Sr2NbTiO6 (I4/m)

Sr2NbTiO6 was built from Sr2HfTiO6 (I4/m; itself made from SrTiO3 by substitution) by replacing Hf by Nb.

VASP relaxed the cell in PBE, with PBE PAW potentials (O, Ti_sv, Sr_sv, Nb_sv), a 520 eV cutoff, Gaussian smearing of 0.1 eV. A copy was also relaxed with the machine-learned potential SevenNet-0.

Computing times, on virtual CPUs of a shared server
Method | k-points | One run
PBE (VASP) | 7×7×7 | 2.5 min on 2 CPUs
r2SCAN (VASP) | 7×7×7 | 5.3 min on 2 CPUs
SevenNet-0 | n/a | under 1 s on 1 CPU
One run is the wall time to compute the 10-atom cell from scratch, at fixed geometry with those k-points, plus any analysis of its bands, orbitals and charges, which differs between methods.

The density of states is a broadened average over interpolated bands, and can be 20% or more from the value at the Fermi level itself.

The crystal is tetragonal (I4/m). Its primitive cell in extended XYZ format, in Å:
10
Lattice="-2.823 2.823 4.013 2.823 -2.823 4.013 2.823 2.823 -4.013" pbc="T T T"
O -1.268 1.542 4.013
O 1.281 1.555 0
O 1.542 1.268 4.013
O 4.091 1.281 0
O 0 0 6.011
O 0 0 2.015
Ti 0 0 4.013
Sr 0 2.823 2.006
Sr 2.823 0 2.006
Nb 0 0 0

At 0 K, local-orbital PBE in the program SIESTA finds no imaginary vibration at the zone centre, though SevenNet-0 finds a vibration that is very soft or unstable.

Formation energy (eV/atom): PBE gives −3.037, SevenNet-0 gives −2.997
Volume per atom (Å³): PBE gives 12.79, SevenNet-0 gives 12.90
Density of states at E_F (states/eV per atom): PBE gives 0.22
Highest phonon at Γ (cm⁻¹): SevenNet-0 gives 670

It has no band gap in PBE, and the states at the Fermi level are mainly Ti d and Nb d.